Tetragonal Pb2ZnSTe2 from first principles

This crystal was modelled from Pb2CdSTe2 (I4/mmm; itself made from PbTe by substitution) by replacing Cd by Zn.

Structure relaxed by r2SCAN in the program VASP. Also run on that structure: the hybrid HSE06 (VASP). Relaxed separately: PBEsol (VASP) and the machine-learned potential SevenNet-0.

Computing times, on virtual CPUs of a shared AMD EPYC server
Method | k-points | One run
r2SCAN (VASP) | 9×9×9 | 3.7 min on 8 CPUs
PBEsol (VASP) | 9×9×9 | 3.3 min on 1 CPU
TASK (VASP) | 9×9×9 | 5.7 min on 4 CPUs
HSE06 (VASP) | 5×5×5 | 19 min on 16 CPUs
SevenNet-0 | n/a | under 1 s on 1 CPU
One run is the wall time to compute the 6-atom cell from scratch, at fixed geometry with those k-points, plus any analysis of its bands, orbitals and charges, which differs between methods.

A machine-learned potential finds that this structure, once disturbed, distorts and gains at least 107 meV per atom. Spin-orbit coupling is left out of the properties listed below, though the crystal holds Pb and Te. The formation energy's elemental references include the S8 molecule.

data_Pb2ZnSTe2
_symmetry_space_group_name_H-M 'I4/mmm'
_symmetry_Int_Tables_number 139
_cell_length_a 4.601
_cell_length_b 4.601
_cell_length_c 17.67
_cell_angle_alpha 90
_cell_angle_beta 90
_cell_angle_gamma 90
loop_
_atom_site_label
_atom_site_fract_x
_atom_site_fract_y
_atom_site_fract_z
S1 0 0 0
Zn1 0 0 0.5
Te1 0 0 0.3547
Pb1 0 0 0.1485

Property | Method and value
Band gap (eV) | r2SCAN gives 0.53, HSE06 gives 0.82, PBEsol gives 0.00
Formation energy (eV/atom) | r2SCAN gives −0.400, PBEsol gives −0.254, SevenNet-0 gives −0.337
Volume per atom (Å³) | r2SCAN gives 31.17, PBEsol gives 29.43, SevenNet-0 gives 31.98
Harmonic-mean electron mass (m_e) | r2SCAN gives 0.199
Harmonic-mean hole mass (m_e) | r2SCAN gives 0.17

In r2SCAN the gap is indirect; the valence edge is mainly Te p and Pb s; the conduction edge is mainly Zn s and Pb p. TASK in the program VASP disagrees on the band gap, giving 1.26 eV.

At 0 K, SevenNet-0 finds it unstable, with imaginary vibration at the zone centre (down to 145i cm⁻¹).